Crystal record: Sc2Zn5Pb (Amm2)

This crystal was modelled from Sc2Zn5In (Amm2) by replacing In by Pb.

Method
Structure relaxed by r2SCAN in the program VASP. Also run on that structure: HLE17 (VASP). Relaxed separately: PBEsol (VASP) and the machine-learned potential MACE-MPA-0.

Computing times, on virtual CPUs of a shared Intel Xeon server
Method | k-points | One run
r2SCAN (VASP) | 9×8×8 | not given
r2SCAN (GPAW) | 9×8×8 | 7.4 min on 8 CPUs
PBEsol (VASP) | 9×8×8 | not given
HLE17 (VASP) | 9×8×8 | not given
MACE-MPA-0 | n/a | under 1 s on 1 CPU
One run is the wall time to compute the 8-atom cell from scratch, at fixed geometry with those k-points, plus any analysis of its bands, orbitals and charges, which differs between methods.

HLE17 is the meta-GGA TPSS with its exchange raised by a quarter and its correlation halved, for band gaps. The density of states is a broadened average over interpolated bands, and can be 20% or more from the value at the Fermi level itself. A review of the runs doubts the density of states, as the average over energy may be far from the value at the Fermi level itself, and can even change the other way.

Structure
data_Sc2Zn5Pb
_symmetry_space_group_name_H-M 'Amm2'
_symmetry_Int_Tables_number 38
_cell_length_a 4.231
_cell_length_b 5.774
_cell_length_c 11.845
_cell_angle_alpha 90
_cell_angle_beta 90
_cell_angle_gamma 90
loop_
_atom_site_label
_atom_site_fract_x
_atom_site_fract_y
_atom_site_fract_z
Sc1 0 0 0.0197
Sc2 0.5 0 0.6398
Zn1 0 0 0.4688
Zn2 0 0.2852 0.2825
Zn3 0.5 0.2544 0.4159
Pb1 0.5 0 0.1987

Properties
Formation energy (eV/atom): r2SCAN gives −0.267, PBEsol gives −0.247, MACE-MPA-0 gives −0.230
Volume per atom (Å³): r2SCAN gives 18.08, PBEsol gives 17.60, MACE-MPA-0 gives 18.48
Density of states at E_F (states/eV per atom): r2SCAN gives 0.41, PBEsol gives 0.43, HLE17 gives 0.51

It has no band gap in r2SCAN, and the states at the Fermi level are mainly Sc d and Zn p.

Stability
At 0 K, MACE-MPA-0 finds almost no stiffness against one strain.